Crystal record: Zr3Ir2PdAl3 (P-62m)

This crystal was derived from Zr3Rh2PdAl3 (P-62m) by replacing Rh by Ir.

Method
PBEsol: plane-wave DFT (our DFT code), gave the structure
HSE06: hybrid DFT (our DFT code), relaxed for itself

Computing times, on virtual CPUs of a shared AMD EPYC server
Method | k-points | One run
PBEsol (our DFT code) | 6×6×10 | 48 s on 1 CPU
r2SCAN (our DFT code) | 6×6×10 | 71 s on 1 CPU
OFR2 (VASP) | 6×6×10 | not given
HSE06 (our DFT code) | 6×6×10 | 79 s on 8 CPUs
HSEsol (our DFT code) | 6×6×10 | 77 s on 8 CPUs
One run is the wall time to compute the 9-atom cell from scratch, at fixed geometry with those k-points, plus any analysis of its bands, orbitals and charges, which differs between methods.

The resistivity is only the part that phonons cause in a perfect, ordered crystal, by the Boltzmann equation with harmonic phonons and no thermal expansion. In tests, half of 74 compounds measured 1.1 to 2 times r2SCAN's value, or 1.2 to 2.1 times PBEsol's, in part from their defects. A quarter measured more, carbides often several times as much, and a few about a third less than was computed. Spin-orbit coupling is left out, and can matter with Ir: in tests with Ta, W, Re, Ir and Pt, leaving it out put the resistivity 4 to 36% low. The mean over directions is the inverse of the mean conductivity, and is near a polycrystal's value. HSE06 tends to make a metal's bands too wide and its moments too large, so a GGA is often nearer to measurement.

Structure
The crystal is hexagonal (P-62m). Its primitive cell in extended XYZ format, in Å:
9
Lattice="7.1859 0 0 -3.593 6.2232 0 0 0 3.4382" pbc="T T T"
Al 5.303 0 1.719
Al 0.941 1.63 1.719
Al -2.652 4.593 1.719
Zr 2.916 0 0
Zr 2.135 3.698 0
Zr -1.458 2.526 0
Ir 0 4.149 1.719
Ir 3.593 2.074 1.719
Pd 0 0 0

Properties
Formation energy (eV/atom): PBEsol gives −0.891, HSE06 gives −1.048
Volume per atom (Å³): PBEsol gives 17.08, HSE06 gives 17.28
Resistivity from phonons at 300 K (mean over directions), in μΩ cm: PBEsol gives 53.1
Bulk modulus (GPa): PBEsol gives 167

It has no band gap in PBEsol. It has none in HSE06 or HSEsol either.

Stability
At 0 K, PBEsol finds no imaginary vibration in a supercell of 144 atoms, though the machine-learned potential SevenNet-l3i5 finds it unstable, with imaginary vibration in a supercell of 36 atoms (down to 28i cm⁻¹).